Crystal record: Ba2Sr2SnGeS8 (Pm)

This crystal was modelled from BaSrGeS4 (P21/m) by replacing 50% of the Ge by Pb in an ordered pattern, then replacing Pb by Sn.

Method
The geometry is from HSE06 (VASP, 520 eV cutoff) under symmetry constraints. Values from r2SCAN (VASP) follow a separate relaxation.

Computing times, on virtual CPUs of a shared AMD EPYC server
Method | k-points | One run
HSE06 (VASP) | 2×2×2 | 7.1 min on 16 CPUs
r2SCAN (VASP) | 4×4×3 | 4.3 min on 8 CPUs
mBJ (VASP) | 4×4×3 | 9.2 min on 4 CPUs
MS1 (VASP) | 4×4×3 | 10 min on 4 CPUs
ωB97X (VASP) | 2×2×2 | 5.5 min on 16 CPUs
One run is the wall time to compute the 14-atom cell from scratch, at fixed geometry with those k-points, plus any analysis of its bands, orbitals and charges, which differs between methods. Semilocal runs correct the energies, forces and stresses of HSE06 (VASP) for a coarse k-mesh, and a single run's time leaves them out.

A machine-learned potential finds that this structure, once disturbed, distorts and gains at least 5 meV per atom. The formation energy's elemental references include the S8 molecule. The HSE06 k-mesh is coarse, which can put its gap about 0.1 eV off.

Properties
Band gap (eV): HSE06 gives 3.48, r2SCAN gives 2.84
Formation energy (eV/atom): HSE06 gives −1.559, r2SCAN gives −1.672
Volume per atom (Å³): HSE06 gives 27.87, r2SCAN gives 27.81
Harmonic-mean hole mass (m_e): r2SCAN gives 0.67

In HSE06 the valence edge is mainly S p. ωB97X typically makes a semiconductor's gap 4.2 eV too wide. The hybrid ωB97X in the program VASP disagrees on the band gap, giving 8.22 eV. The machine-learned potential PET-OMAD-S+D3(BJ) disagrees on the volume per atom, giving 25.28 Å³.

Stability
At 0 K, the machine-learned potential PET-OMAD-S+D3(BJ) finds it unstable, with imaginary vibration at the zone centre (down to 45i cm⁻¹).

Structure
data_Ba2Sr2SnGeS8
_symmetry_space_group_name_H-M 'Pm'
_symmetry_Int_Tables_number 6
_cell_length_a 6.95
_cell_length_b 6.893
_cell_length_c 8.557
_cell_angle_alpha 90
_cell_angle_beta 107.88
_cell_angle_gamma 90
loop_
_atom_site_label
_atom_site_fract_x
_atom_site_fract_y
_atom_site_fract_z
S1 0.9241 0.5 0.0892
S2 0.0849 0 0.9299
S3 0.929 0.5 0.6291
S4 0.0857 0 0.3597
S5 0.4846 0.2466 0.243
S6 0.4995 0.2378 0.7519
Sn1 0.7311 0.5 0.8107
Ge1 0.2695 0 0.1897
Sr1 0.276 0.5 0.9474
Sr2 0.7237 0 0.0556
Ba1 0.2399 0.5 0.4334
Ba2 0.7678 0 0.5653